Relaxed structures: Ga5Al3P8

In Ga5Al3P8, one P atom in 16 (site 4 of 8) was replaced by N, S or Ge. All runs used one cell of 32 atoms, in which the atoms and the lattice relaxed.

N substituting for P (site 4 of 8) in Ga5Al3P8 (Cm), 1 in 16, relaxed in r2SCAN:
32
Lattice="0.5868 3.8215 -6.5895 -0.5839 3.8311 6.5953 12.4815 -1.9084 -0.0106" pbc="T T T"
P 9.1 1.857 -4.766
Ga 3.541 3.823 -4.117
P 5.9 3.821 -3.914
Ga 12.76 3.825 -3.306
P 2.557 1.917 -3.154
Al 9.584 1.93 -2.481
P 11.909 1.913 -2.272
Al 6.363 0.017 -1.644
Al 6.418 3.812 -1.609
P 8.703 0.01 -1.444
P 8.779 3.822 -1.363
Ga 3.02 1.917 -0.836
Ga 3.193 5.738 -0.82
P 5.405 1.919 -0.632
P 5.523 5.737 -0.617
Ga 12.367 2.114 0.097
Ga 12.374 5.55 0.103
P 2.248 -0.046 0.23
P 2.234 3.874 0.225
Al 9.285 0.007 0.834
Al 9.656 3.829 0.858
P 11.612 0.006 1.019
N 11.585 3.831 1.024
Ga 6.126 1.944 1.612
Ga 6.161 5.714 1.634
P 8.491 1.974 1.817
Ga 2.903 3.829 2.468
P 5.232 3.833 2.671
Ga 12.117 3.837 3.058
P 2.04 1.909 3.496
Al 8.98 1.907 4.108
P 11.319 1.92 4.317

N substituting for P (site 4 of 8) in Ga5Al3P8 (Cm), 1 in 16, relaxed in PBEsol:
32
Lattice="0.583 3.8147 -6.5854 -0.5837 3.8147 6.5854 12.4611 -1.9085 -0.0072" pbc="T T T"
P 9.077 1.848 -4.762
Ga 3.536 3.814 -4.116
P 5.887 3.809 -3.916
Ga 12.74 3.81 -3.304
P 2.558 1.913 -3.15
Al 9.569 1.923 -2.48
P 11.895 1.902 -2.267
Al 6.348 0.018 -1.643
Al 6.401 3.796 -1.613
P 8.686 0.008 -1.44
P 8.759 3.808 -1.357
Ga 3.002 1.91 -0.837
Ga 3.182 5.72 -0.826
P 5.38 1.912 -0.63
P 5.505 5.718 -0.618
Ga 12.35 2.107 0.1
Ga 12.355 5.521 0.102
P 2.248 -0.048 0.233
P 2.231 3.863 0.225
Al 9.272 0.002 0.836
Al 9.643 3.812 0.857
P 11.6 0 1.021
N 11.571 3.813 1.024
Ga 6.108 1.934 1.606
Ga 6.144 5.691 1.627
P 8.467 1.966 1.814
Ga 2.895 3.813 2.462
P 5.218 3.816 2.664
Ga 12.103 3.816 3.047
P 2.04 1.899 3.493
Al 8.965 1.893 4.103
P 11.306 1.908 4.315

S substituting for P (site 4 of 8) in Ga5Al3P8 (Cm), 1 in 16, relaxed in r2SCAN:
32
Lattice="0.6057 3.8467 -6.6829 -0.596 3.8729 6.699 12.6258 -1.9141 -0.0296" pbc="T T T"
P 9.129 1.925 -4.822
Ga 3.559 3.86 -4.177
P 5.904 3.858 -3.97
Ga 0.321 1.932 -3.243
P 2.661 1.928 -3.146
Al 9.667 1.932 -2.526
P 12.026 1.958 -2.336
Al 6.466 3.865 -1.675
P 8.806 0.005 -1.479
P 8.834 3.865 -1.458
Ga 3.231 1.933 -0.84
Ga 3.248 5.79 -0.836
P 5.583 1.936 -0.642
P 5.592 5.794 -0.631
Ga 0.032 0.082 -0.044
Ga 0.028 3.784 -0.045
P 2.356 -0.007 0.212
P 2.352 3.869 0.216
Al 9.366 0.014 0.811
Al 9.381 3.872 0.831
P 11.724 0.018 1.04
S 11.743 3.871 1.042
Ga 6.152 1.949 1.655
Ga 6.161 5.797 1.665
P 8.526 1.946 1.87
Ga 2.943 3.865 2.51
P 5.283 3.874 2.719
Ga -0.267 1.938 3.348
P 2.069 1.938 3.555
Al 9.07 1.953 4.165
P 11.431 1.937 4.359
Al 5.852 3.879 5.009

S substituting for P (site 4 of 8) in Ga5Al3P8 (Cm), 1 in 16, relaxed in PBEsol:
32
Lattice="0.5951 3.8491 -6.667 -0.5897 3.8632 6.6757 12.5909 -1.9192 -0.015" pbc="T T T"
P 9.094 1.923 -4.801
Ga 3.545 3.858 -4.166
P 5.885 3.856 -3.958
Ga 0.319 1.929 -3.241
P 2.655 1.928 -3.138
Al 9.635 1.927 -2.511
P 11.99 1.952 -2.319
Al 6.442 3.858 -1.666
P 8.78 0.003 -1.465
P 8.806 3.859 -1.449
Ga 3.214 1.93 -0.837
Ga 3.233 5.784 -0.835
P 5.561 1.931 -0.634
P 5.57 5.786 -0.625
Ga 0.026 0.081 -0.042
Ga 0.023 3.779 -0.041
P 2.348 -0.008 0.214
P 2.344 3.865 0.214
Al 9.338 0.008 0.819
Al 9.356 3.863 0.834
S 11.717 3.864 1.042
P 11.689 0.01 1.055
Ga 6.135 1.942 1.654
Ga 6.141 5.785 1.662
P 8.5 1.94 1.87
Ga 2.936 3.857 2.502
P 5.271 3.864 2.711
Ga -0.26 1.932 3.339
P 2.07 1.931 3.544
Al 9.045 1.942 4.159
P 11.403 1.923 4.352
Al 5.836 3.866 4.997

S substituting for P (site 4 of 8) in Ga5Al3P8 (Cm), 1 in 16, relaxed in r2SCAN+D3(BJ):
32
Lattice="0.5966 3.8345 -6.6515 -0.59 3.856 6.6645 12.5654 -1.9118 -0.0199" pbc="T T T"
P 9.081 1.915 -4.793
Ga 3.537 3.846 -4.157
P 5.873 3.843 -3.949
Ga 0.317 1.924 -3.23
P 2.646 1.92 -3.13
Al 9.618 1.921 -2.507
P 11.966 1.946 -2.316
Al 6.432 3.848 -1.662
P 8.762 0.003 -1.465
P 8.79 3.849 -1.447
Ga 3.211 1.925 -0.835
Ga 3.228 5.768 -0.831
P 5.553 1.926 -0.634
P 5.561 5.77 -0.624
Ga 0.028 0.082 -0.043
Ga 0.025 3.768 -0.043
P 2.343 -0.008 0.213
P 2.338 3.854 0.216
Al 9.32 0.01 0.813
Al 9.338 3.854 0.83
P 11.666 0.012 1.044
S 11.69 3.853 1.04
Ga 6.124 1.939 1.651
Ga 6.131 5.772 1.659
P 8.486 1.936 1.865
Ga 2.929 3.849 2.498
P 5.259 3.857 2.707
Ga -0.264 1.929 3.331
P 2.062 1.928 3.538
Al 9.028 1.941 4.15
P 11.379 1.924 4.344
Al 5.825 3.86 4.988

Ge substituting for P (site 4 of 8) in Ga5Al3P8 (Cm), 1 in 16, spin-polarized, relaxed in r2SCAN:
32
Lattice="0.5848 3.8707 -6.6574 -0.5851 3.8697 6.6567 12.769 -1.9356 0.0172" pbc="T T T"
Ga 6.792 1.949 -4.978
P 9.151 1.951 -4.771
Ga 3.543 3.874 -4.16
P 5.887 3.872 -3.946
Ga 0.359 1.933 -3.292
P 2.696 1.932 -3.097
Al 9.792 1.935 -2.489
P 12.176 1.934 -2.273
Al 6.519 3.876 -1.669
P 8.875 3.873 -1.476
P 8.913 -0.002 -1.448
Ga 3.333 1.934 -0.819
Ga 3.271 5.806 -0.828
P 5.675 1.933 -0.613
P 5.632 5.807 -0.62
Ga 0.058 0.027 -0.001
Ga 0.062 3.844 0.002
P 2.398 0.017 0.199
P 2.407 3.853 0.203
Al 9.498 -0.001 0.846
Al 9.4 3.871 0.834
Ge 11.817 3.87 1.045
P 11.882 0 1.055
Ga 6.222 1.921 1.687
P 8.576 1.919 1.889
Ga 2.984 3.866 2.502
P 5.342 3.868 2.714
Ga -0.276 1.936 3.33
P 2.078 1.937 3.539
Al 9.213 1.935 4.17
P 11.592 1.935 4.384
Al 5.957 3.864 5.003

Ge substituting for P (site 4 of 8) in Ga5Al3P8 (Cm), 1 in 16, spin-polarized, relaxed in PBEsol:
32
Lattice="0.5868 3.8537 -6.6459 -0.5861 3.8608 6.6501 12.7473 -1.9274 0.0112" pbc="T T T"
Ga 6.78 1.942 -4.971
P 9.132 1.944 -4.766
Ga 3.533 3.858 -4.153
P 5.872 3.857 -3.942
Ga 0.36 1.929 -3.289
P 2.693 1.923 -3.089
Al 9.783 1.928 -2.489
P 12.161 1.926 -2.272
Al 6.508 3.864 -1.669
P 8.861 3.86 -1.478
P 8.9 -0.003 -1.448
Ga 3.333 1.928 -0.819
Ga 3.266 5.786 -0.826
P 5.669 1.927 -0.609
P 5.621 5.788 -0.614
Ga 0.061 0.026 -0.006
Ga 0.065 3.836 -0.003
P 2.394 0.017 0.197
P 2.403 3.839 0.204
Al 9.484 0.001 0.842
Al 9.378 3.861 0.83
P 11.864 0.002 1.049
Ge 11.794 3.857 1.048
Ga 6.21 1.915 1.687
P 8.557 1.913 1.886
Ga 2.977 3.856 2.499
P 5.33 3.857 2.709
Ga -0.276 1.932 3.327
P 2.072 1.933 3.535
Al 9.202 1.933 4.161
P 11.575 1.934 4.375
Al 5.947 3.854 4.996

Ge substituting for P (site 4 of 8) in Ga5Al3P8 (Cm), 1 in 16, spin-polarized, relaxed in r2SCAN+D3(BJ):
32
Lattice="0.587 3.8432 -6.6346 -0.5863 3.8502 6.6387 12.7159 -1.9221 0.008" pbc="T T T"
Ga 6.767 1.935 -4.965
P 9.115 1.938 -4.759
Ga 3.529 3.847 -4.146
P 5.863 3.846 -3.934
Ga 0.357 1.924 -3.284
P 2.686 1.918 -3.086
Al 9.756 1.923 -2.486
P 12.129 1.921 -2.272
Al 6.494 3.852 -1.666
P 8.839 3.849 -1.474
P 8.877 -0.002 -1.448
Ga 3.321 1.922 -0.819
Ga 3.26 5.771 -0.826
P 5.653 1.921 -0.611
P 5.61 5.772 -0.616
Ga 0.061 0.025 -0.008
Ga 0.065 3.827 -0.006
P 2.389 0.016 0.198
P 2.398 3.829 0.204
Al 9.458 0.001 0.837
Al 9.359 3.85 0.826
P 11.832 0.002 1.045
Ge 11.766 3.846 1.045
Ga 6.195 1.911 1.68
P 8.539 1.909 1.881
Ga 2.969 3.845 2.494
P 5.318 3.846 2.705
Ga -0.276 1.926 3.321
P 2.067 1.928 3.529
Al 9.175 1.927 4.152
P 11.542 1.928 4.364
Al 5.931 3.844 4.986
